Magnetic moments of V4FeSiC2 (I4/mcm)

The starting structure is that of Fe5B2Si (I4/mcm), with the Fe on one of its sites replaced by V, and B replaced by C.

Method
VASP relaxed the atoms and the lattice in PBE, with PBE PAW potentials (C, Si, V_pv, Fe_pv), a 520 eV cutoff, Gaussian smearing of 0.1 eV and 6×6×6 k-points along the computed cell's own vectors. The spins are collinear and spin–orbit coupling is left out, so no moment has an orbital part. An atom's moment is the part within a sphere round it, so the atoms' moments needn't add up to the cell's. In a test, such moments on V to Ni lay typically 0.2 to 0.4 μB from measured ordered moments. In a test, a search of spin orders like the one below ended with antiparallel spins for three in four known antiferromagnets, and with parallel ones for seven in eight ferromagnets.

Computing times, on virtual CPUs of a shared Intel Xeon server
Method | k-points | Work | Runs | Total CPU time
PBE (VASP) | 6×6×6 | 1 cell of 16 atoms, relaxed | 4 | 74 min
A total includes any relaxation, mostly from another method's geometry, and further runs for band edges, spin states, other properties or references, whose cells and meshes can differ.

The PBE formation energy is against the pure elements, each relaxed by the same method, and has no fitted corrections. In a test on known compounds, such values lay typically 0.05 eV per atom from measured enthalpies, and over 0.18 in one case of ten. It doesn't show whether the crystal is stable against other compounds.

Results
Property | Method and value
Net spin moment of the 16-atom cell | PBE gives 4.55 μB
Formation energy | PBE gives −0.388 eV/atom
Volume | PBE gives 10.56 Å³ per atom

In PBE the state given has parallel spins, and no gap or one of under 0.1 eV. Its spins started with sizes of 2.5 μB on V and 3 μB on Fe. The crystal was first relaxed from a start with parallel spins, and one other pattern of signs was then tried at that geometry. The first state is the one given. The other had antiparallel spins that cancel, and lay 25 meV per atom of Fe above it. An order that wasn't tried may lie lower. The relaxation kept the symmetry of the atoms and their starting spins. Any distortions of under 0.02 Å were then averaged out.

Structure
The crystal is tetragonal, I4/mcm (No. 140), with a = 5.725 Å, c = 10.310 Å. These and the sites are of the conventional cell, and the computed one has 16 atoms.

Element | Site | Position | Spin moment in PBE (μB)
C | 8h | 0.1493, 0.3507, 0 | 0.00
Si | 4a | 0, 0, 1/4 | −0.01
V | 16l | 0.3444, 0.1556, 0.1309 | 0.16
Fe | 4c | 0, 0, 0 | 1.62